Relaxed structures: Si3N4

In Si3N4, a fraction x of the Si atoms was replaced by Sn. Every composition used one cell of 14 atoms with 6 of these sites, and the atoms and the lattice relaxed.

Si3N4 (P63/m), relaxed in HSE06 (VASP):
{"group": "P6_3/m", "cell": {"a": 7.594, "c": 2.901}, "sites": [["N", "2d", "1/3", "2/3", 0.75], ["N", "6h", 0.031, 0.7008, 0.25], ["Si", "6h", 0.1751, 0.769, 0.75]]}

Si3N4 (P63/m), relaxed in MS2 (VASP):
{"group": "P6_3/m", "cell": {"a": 7.601, "c": 2.902}, "sites": [["N", "2d", "1/3", "2/3", 0.75], ["N", "6h", 0.0299, 0.7, 0.25], ["Si", "6h", 0.1742, 0.7679, 0.75]]}

SnSi5N8 (Pm), relaxed in HSE06 (VASP):
{"group": "Pm", "cell": {"a": 7.714, "b": 2.981, "c": 7.843, "beta": 119.17}, "sites": [["N", "1a", 0.3082, 0, 0.6532], ["N", "1a", 0.3284, 0, 0.0285], ["N", "1a", 0.7003, 0, 0.6378], ["N", "1a", 0.9713, 0, 0.3167], ["N", "1b", 0.0282, 0.5, 0.706], ["N", "1b", 0.2932, 0.5, 0.3268], ["N", "1b", 0.6613, 0.5, 0.3257], ["N", "1b", 0.7119, 0.5, 0.004], ["Si", "1a", 0.1662, 0, 0.7698], ["Si", "1a", 0.2248, 0, 0.4038], ["Si", "1b", 0.4033, 0.5, 0.1735], ["Si", "1b", 0.7687, 0.5, 0.5776], ["Si", "1b", 0.835, 0.5, 0.2479], ["Sn", "1a", 0.5994, 0, 0.8285]]}

SnSi5N8 (Pm), relaxed in PBEsol (VASP):
{"group": "Pm", "cell": {"a": 7.716, "b": 2.989, "c": 7.867, "beta": 118.96}, "sites": [["N", "1a", 0.3082, 0, 0.6543], ["N", "1a", 0.3281, 0, 0.0263], ["N", "1a", 0.6918, 0, 0.6327], ["N", "1a", 0.9741, 0, 0.322], ["N", "1b", 0.0241, 0.5, 0.7057], ["N", "1b", 0.2933, 0.5, 0.3258], ["N", "1b", 0.6601, 0.5, 0.3235], ["N", "1b", 0.7254, 0.5, 0.0062], ["Si", "1a", 0.1628, 0, 0.7684], ["Si", "1a", 0.228, 0, 0.4055], ["Si", "1b", 0.4025, 0.5, 0.1716], ["Si", "1b", 0.7635, 0.5, 0.5754], ["Si", "1b", 0.8382, 0.5, 0.2505], ["Sn", "1a", 0.5998, 0, 0.8321]]}

SnSi5N8 (Pm), relaxed in MS2 (VASP):
{"group": "Pm", "cell": {"a": 7.686, "b": 2.98, "c": 7.834, "beta": 118.73}, "sites": [["N", "1a", 0.3067, 0, 0.6541], ["N", "1a", 0.3288, 0, 0.0262], ["N", "1a", 0.6902, 0, 0.6308], ["N", "1a", 0.9744, 0, 0.3229], ["N", "1b", 0.023, 0.5, 0.707], ["N", "1b", 0.2931, 0.5, 0.3258], ["N", "1b", 0.66, 0.5, 0.3226], ["N", "1b", 0.7312, 0.5, 0.0066], ["Si", "1a", 0.1615, 0, 0.7687], ["Si", "1a", 0.2276, 0, 0.4057], ["Si", "1b", 0.4029, 0.5, 0.1717], ["Si", "1b", 0.7626, 0.5, 0.5746], ["Si", "1b", 0.8387, 0.5, 0.2501], ["Sn", "1a", 0.5992, 0, 0.8331]]}

SnSi5N8 (Pm), relaxed in PBEsol+D3(BJ) (SIESTA):
{"group": "Pm", "cell": {"a": 7.606, "b": 2.982, "c": 7.821, "beta": 118.36}, "sites": [["N", "1a", 0.3102, 0, 0.6597], ["N", "1a", 0.3263, 0, 0.0218], ["N", "1a", 0.6696, 0, 0.6179], ["N", "1a", 0.9801, 0, 0.336], ["N", "1b", 0.0135, 0.5, 0.7062], ["N", "1b", 0.292, 0.5, 0.324], ["N", "1b", 0.6566, 0.5, 0.3159], ["N", "1b", 0.7626, 0.5, 0.0105], ["Si", "1a", 0.1535, 0, 0.7651], ["Si", "1a", 0.2359, 0, 0.4113], ["Si", "1b", 0.3985, 0.5, 0.1665], ["Si", "1b", 0.7506, 0.5, 0.5676], ["Si", "1b", 0.8458, 0.5, 0.2545], ["Sn", "1a", 0.6048, 0, 0.8432]]}

Sn3Si3N8 (Pm), relaxed in HSE06 (VASP):
{"group": "Pm", "cell": {"a": 8.184, "b": 3.14, "c": 8.25, "beta": 119.33}, "sites": [["N", "1a", 0.031, 0, 0.6958], ["N", "1a", 0.3234, 0, 0.3427], ["N", "1a", 0.6674, 0, 0.0027], ["N", "1a", 0.6937, 0, 0.3524], ["N", "1b", 0.2993, 0.5, 0.998], ["N", "1b", 0.3168, 0.5, 0.6765], ["N", "1b", 0.7228, 0.5, 0.6618], ["N", "1b", 0.9389, 0.5, 0.2828], ["Si", "1a", 0.7848, 0, 0.5932], ["Si", "1a", 0.8229, 0, 0.2391], ["Si", "1b", 0.1621, 0.5, 0.7611], ["Sn", "1a", 0.4168, 0, 0.16], ["Sn", "1b", 0.2207, 0.5, 0.4027], ["Sn", "1b", 0.5995, 0.5, 0.8313]]}

Sn3Si3N8 (Pm), relaxed in PBEsol (VASP):
{"group": "Pm", "cell": {"a": 8.198, "b": 3.14, "c": 8.201, "beta": 118.7}, "sites": [["N", "1a", 0.272, 0, 0.9417], ["N", "1a", 0.6649, 0, 0.7235], ["N", "1a", 0.6744, 0, 0.3118], ["N", "1a", 0.9997, 0, 0.2886], ["N", "1b", 0.0034, 0.5, 0.654], ["N", "1b", 0.3541, 0.5, 0.6989], ["N", "1b", 0.3598, 0.5, 0.3476], ["N", "1b", 0.6952, 0.5, 0.0279], ["Si", "1a", 0.7607, 0, 0.1573], ["Si", "1b", 0.2367, 0.5, 0.8259], ["Si", "1b", 0.5946, 0.5, 0.7829], ["Sn", "1a", 0.3994, 0, 0.2245], ["Sn", "1a", 0.8278, 0, 0.592], ["Sn", "1b", 0.1573, 0.5, 0.4234]]}

Sn3Si3N8 (Pm), relaxed in MS2 (VASP):
{"group": "Pm", "cell": {"a": 8.118, "b": 3.129, "c": 8.203, "beta": 118.2}, "sites": [["N", "1a", 0.0027, 0, 0.285], ["N", "1a", 0.262, 0, 0.9403], ["N", "1a", 0.6674, 0, 0.7264], ["N", "1a", 0.673, 0, 0.3079], ["N", "1b", 0.0037, 0.5, 0.6453], ["N", "1b", 0.3563, 0.5, 0.7039], ["N", "1b", 0.3665, 0.5, 0.3563], ["N", "1b", 0.6979, 0.5, 0.0282], ["Si", "1a", 0.7634, 0, 0.1568], ["Si", "1b", 0.2331, 0.5, 0.8255], ["Si", "1b", 0.5968, 0.5, 0.7858], ["Sn", "1a", 0.3956, 0, 0.2237], ["Sn", "1a", 0.8243, 0, 0.5865], ["Sn", "1b", 0.1572, 0.5, 0.4286]]}

Sn3Si3N8 (Pm), relaxed in PBEsol+D3(BJ) (SIESTA):
{"group": "Pm", "cell": {"a": 8.028, "b": 3.131, "c": 8.238, "beta": 117.99}, "sites": [["N", "1a", 0.0083, 0, 0.2742], ["N", "1a", 0.2516, 0, 0.9421], ["N", "1a", 0.6706, 0, 0.3028], ["N", "1a", 0.6719, 0, 0.7294], ["N", "1b", 0.0026, 0.5, 0.6371], ["N", "1b", 0.3567, 0.5, 0.7076], ["N", "1b", 0.3847, 0.5, 0.3768], ["N", "1b", 0.6973, 0.5, 0.0264], ["Si", "1a", 0.7632, 0, 0.1524], ["Si", "1b", 0.2306, 0.5, 0.8283], ["Si", "1b", 0.5989, 0.5, 0.7852], ["Sn", "1a", 0.3893, 0, 0.2252], ["Sn", "1a", 0.8184, 0, 0.5801], ["Sn", "1b", 0.1559, 0.5, 0.4325]]}

Sn5SiN8 (Pm), relaxed in HSE06 (VASP):
{"group": "Pm", "cell": {"a": 8.505, "b": 3.332, "c": 8.635, "beta": 119.32}, "sites": [["N", "1a", 0.2956, 0, 0.026], ["N", "1a", 0.3556, 0, 0.6921], ["N", "1a", 0.6869, 0, 0.6927], ["N", "1a", 0.9894, 0, 0.2875], ["N", "1b", 0.0084, 0.5, 0.6754], ["N", "1b", 0.3602, 0.5, 0.3741], ["N", "1b", 0.6483, 0.5, 0.9449], ["N", "1b", 0.672, 0.5, 0.3269], ["Si", "1a", 0.5869, 0, 0.8264], ["Sn", "1a", 0.1577, 0, 0.7584], ["Sn", "1a", 0.2633, 0, 0.4278], ["Sn", "1b", 0.4056, 0.5, 0.1629], ["Sn", "1b", 0.735, 0.5, 0.5876], ["Sn", "1b", 0.835, 0.5, 0.2174]]}

Sn5SiN8 (Pm), relaxed in PBEsol (VASP):
{"group": "Pm", "cell": {"a": 8.457, "b": 3.333, "c": 8.585, "beta": 118.73}, "sites": [["N", "1a", 0.2781, 0, 0.0262], ["N", "1a", 0.3536, 0, 0.6952], ["N", "1a", 0.6919, 0, 0.703], ["N", "1a", 0.999, 0, 0.2786], ["N", "1b", 0.3819, 0.5, 0.3851], ["N", "1b", 0.6416, 0.5, 0.9505], ["N", "1b", 0.6746, 0.5, 0.3241], ["N", "1b", 0.9987, 0.5, 0.6601], ["Si", "1a", 0.5848, 0, 0.8325], ["Sn", "1a", 0.148, 0, 0.7552], ["Sn", "1a", 0.2724, 0, 0.4315], ["Sn", "1b", 0.4087, 0.5, 0.1554], ["Sn", "1b", 0.7229, 0.5, 0.5828], ["Sn", "1b", 0.8438, 0.5, 0.2197]]}

Sn5SiN8 (Pm), relaxed in MS2 (VASP):
{"group": "Pm", "cell": {"a": 8.439, "b": 3.332, "c": 8.587, "beta": 118.59}, "sites": [["N", "1a", 0.0006, 0, 0.277], ["N", "1a", 0.276, 0, 0.0273], ["N", "1a", 0.3535, 0, 0.6962], ["N", "1a", 0.6917, 0, 0.7038], ["N", "1b", 0.3856, 0.5, 0.3872], ["N", "1b", 0.6403, 0.5, 0.9498], ["N", "1b", 0.6758, 0.5, 0.3237], ["N", "1b", 0.9972, 0.5, 0.6595], ["Si", "1a", 0.5838, 0, 0.8317], ["Sn", "1a", 0.1468, 0, 0.7561], ["Sn", "1a", 0.2741, 0, 0.4329], ["Sn", "1b", 0.4097, 0.5, 0.1553], ["Sn", "1b", 0.7204, 0.5, 0.5813], ["Sn", "1b", 0.8444, 0.5, 0.2182]]}

Sn5SiN8 (Pm), relaxed in PBEsol+D3(BJ) (SIESTA):
{"group": "Pm", "cell": {"a": 8.315, "b": 3.337, "c": 8.461, "beta": 117.22}, "sites": [["N", "1a", 0.04, 0, 0.3827], ["N", "1a", 0.3539, 0, 0.0087], ["N", "1a", 0.6097, 0, 0.5999], ["N", "1a", 0.6704, 0, 0.3159], ["N", "1b", 0.2715, 0.5, 0.2971], ["N", "1b", 0.3083, 0.5, 0.6554], ["N", "1b", 0.7524, 0.5, 0.9946], ["N", "1b", 0.9628, 0.5, 0.7272], ["Si", "1b", 0.1641, 0.5, 0.431], ["Sn", "1a", 0.4099, 0, 0.2829], ["Sn", "1a", 0.7774, 0, 0.1451], ["Sn", "1a", 0.8582, 0, 0.5728], ["Sn", "1b", 0.2423, 0.5, 0.8616], ["Sn", "1b", 0.5793, 0.5, 0.725]]}

Sn3N4 (P63/m), relaxed in HSE06 (VASP):
{"group": "P6_3/m", "cell": {"a": 8.829, "c": 3.425}, "sites": [["N", "2d", "1/3", "2/3", 0.75], ["N", "6h", 0.0194, 0.6899, 0.25], ["Sn", "6h", 0.1616, 0.7547, 0.75]]}

Sn3N4 (P63/m), relaxed in MS2 (VASP):
{"group": "P6_3/m", "cell": {"a": 8.843, "c": 3.44}, "sites": [["N", "2d", "1/3", "2/3", 0.75], ["N", "6h", 0.0119, 0.6832, 0.25], ["Sn", "6h", 0.1548, 0.7465, 0.75]]}

Sn3N4 (P63/m), relaxed in PBEsol+D3(BJ) (SIESTA):
{"group": "P6_3/m", "cell": {"a": 8.828, "c": 3.453}, "sites": [["N", "2d", "1/3", "2/3", 0.75], ["N", "6h", 0.0019, 0.3331, 0.75], ["Sn", "6h", 0.1426, 0.7313, 0.75]]}
